Relaxed structures: CeTe

Films of CeTe were cut with (001) or (110) faces. Each has the bulk's composition, and bare surfaces. The in-plane lattice was held at the bulk's, and all atoms relaxed.

The (001) surface of CeTe (Fm-3m), 12.5 Å film, spin-polarized, relaxed in PBEsol (VASP):
8
Lattice="4.4071 0 0 0 4.4071 0 0 0 22.3508" pbc="T T F"
Te 0 0 6.243
Ce 2.204 2.204 6.72
Ce 0 0 9.466
Te 2.204 2.204 9.75
Te 0 0 12.601
Ce 2.204 2.204 12.885
Ce 0 0 15.631
Te 2.204 2.204 16.108
